Relaxed structures: In2Ga5PAs6

In In2Ga5PAs6, every As atom was replaced by Sb or Bi. Each began in the structure of In2Ga5PAs6, and the atoms and the lattice relaxed within its symmetry.

In2Ga5PAs6 (R3m), relaxed in PBEsol (VASP):
{"group": "R3m", "cell": {"a": 4.063, "c": 70.042}, "sites": [["As", "3a", 0, 0, 0.112], ["As", "3a", 0, 0, 0.2483], ["As", "3a", 0, 0, 0.3934], ["As", "3a", 0, 0, 0.6744], ["As", "3a", 0, 0, 0.8248], ["As", "3a", 0, 0, 0.9613], ["Ga", "3a", 0, 0, 0.1469], ["Ga", "3a", 0, 0, 0.2833], ["Ga", "3a", 0, 0, 0.5703], ["Ga", "3a", 0, 0, 0.8599], ["Ga", "3a", 0, 0, 0.9964], ["In", "3a", 0, 0, 0.4306], ["In", "3a", 0, 0, 0.7119], ["P", "3a", 0, 0, 0.5366]]}

In2Ga5PSb6 (R3m), relaxed in PBEsol (VASP):
{"group": "R3m", "cell": {"a": 4.339, "c": 74.716}, "sites": [["Ga", "3a", 0, 0, 0.148], ["Ga", "3a", 0, 0, 0.2821], ["Ga", "3a", 0, 0, 0.5683], ["Ga", "3a", 0, 0, 0.8619], ["Ga", "3a", 0, 0, 0.9959], ["In", "3a", 0, 0, 0.431], ["In", "3a", 0, 0, 0.7119], ["P", "3a", 0, 0, 0.5367], ["Sb", "3a", 0, 0, 0.1127], ["Sb", "3a", 0, 0, 0.2468], ["Sb", "3a", 0, 0, 0.3936], ["Sb", "3a", 0, 0, 0.6743], ["Sb", "3a", 0, 0, 0.8263], ["Sb", "3a", 0, 0, 0.9605]]}

In2Ga5PBi6 (R3m), relaxed in PBEsol (VASP):
{"group": "R3m", "cell": {"a": 4.457, "c": 77.294}, "sites": [["Bi", "3a", 0, 0, 0.1135], ["Bi", "3a", 0, 0, 0.246], ["Bi", "3a", 0, 0, 0.3939], ["Bi", "3a", 0, 0, 0.674], ["Bi", "3a", 0, 0, 0.8274], ["Bi", "3a", 0, 0, 0.96], ["Ga", "3a", 0, 0, 0.149], ["Ga", "3a", 0, 0, 0.2813], ["Ga", "3a", 0, 0, 0.5671], ["Ga", "3a", 0, 0, 0.8632], ["Ga", "3a", 0, 0, 0.9954], ["In", "3a", 0, 0, 0.4311], ["In", "3a", 0, 0, 0.7114], ["P", "3a", 0, 0, 0.5367]]}

In2Ga5PSb6 (R3m), held on the lattice of In2Ga5PAs6, relaxed in r2SCAN (VASP):
{"group": "R3m", "cell": {"a": 4.071, "c": 70.127}, "sites": [["Ga", "3a", 0, 0, 0.0045], ["Ga", "3a", 0, 0, 0.1373], ["Ga", "3a", 0, 0, 0.4319], ["Ga", "3a", 0, 0, 0.7182], ["Ga", "3a", 0, 0, 0.8511], ["In", "3a", 0, 0, 0.2889], ["In", "3a", 0, 0, 0.569], ["P", "3a", 0, 0, 0.464], ["Sb", "3a", 0, 0, 0.0399], ["Sb", "3a", 0, 0, 0.173], ["Sb", "3a", 0, 0, 0.3263], ["Sb", "3a", 0, 0, 0.6061], ["Sb", "3a", 0, 0, 0.7535], ["Sb", "3a", 0, 0, 0.8863]]}

In2Ga5PSb6 (R3m), held on the lattice of In2Ga5PAs6, relaxed in PBEsol (VASP):
{"group": "R3m", "cell": {"a": 4.064, "c": 70.015}, "sites": [["Ga", "3a", 0, 0, 0.1494], ["Ga", "3a", 0, 0, 0.2815], ["Ga", "3a", 0, 0, 0.5678], ["Ga", "3a", 0, 0, 0.8633], ["Ga", "3a", 0, 0, 0.9952], ["In", "3a", 0, 0, 0.4311], ["In", "3a", 0, 0, 0.711], ["P", "3a", 0, 0, 0.5357], ["Sb", "3a", 0, 0, 0.114], ["Sb", "3a", 0, 0, 0.2461], ["Sb", "3a", 0, 0, 0.394], ["Sb", "3a", 0, 0, 0.6736], ["Sb", "3a", 0, 0, 0.8275], ["Sb", "3a", 0, 0, 0.9598]]}
